Relaxed structures: HfZrTiN3

One point defect at a time was put into HfZrTiN3: N vacancy (next to 3 Ti and 3 Zr); Zr vacancy; Hf vacancy. The perfect cell has 24 atoms. Its lattice was held, and the atoms relaxed.

A neutral Zr vacancy in HfZrTiN3 (P3m1), 24-atom cell, relaxed in PBE (VASP):
{"group": "P3m1", "cell": {"a": 6.337, "c": 7.711}, "sites": [["Hf", "1c", "2/3", "1/3", 0.8527], ["Hf", "3d", 0.164, 0.328, 0.8325], ["N", "1a", 0, 0, 0.0061], ["N", "1b", "1/3", "2/3", 0.6711], ["N", "1c", "2/3", "1/3", 0.3181], ["N", "3d", 0.0049, 0.5024, 0.006], ["N", "3d", 0.1699, 0.3398, 0.3173], ["N", "3d", 0.3465, 0.1733, 0.6795], ["Ti", "1b", "1/3", "2/3", 0.1553], ["Ti", "3d", 0.3156, 0.1578, 0.1773], ["Zr", "3d", 0.001, 0.5005, 0.4892]]}
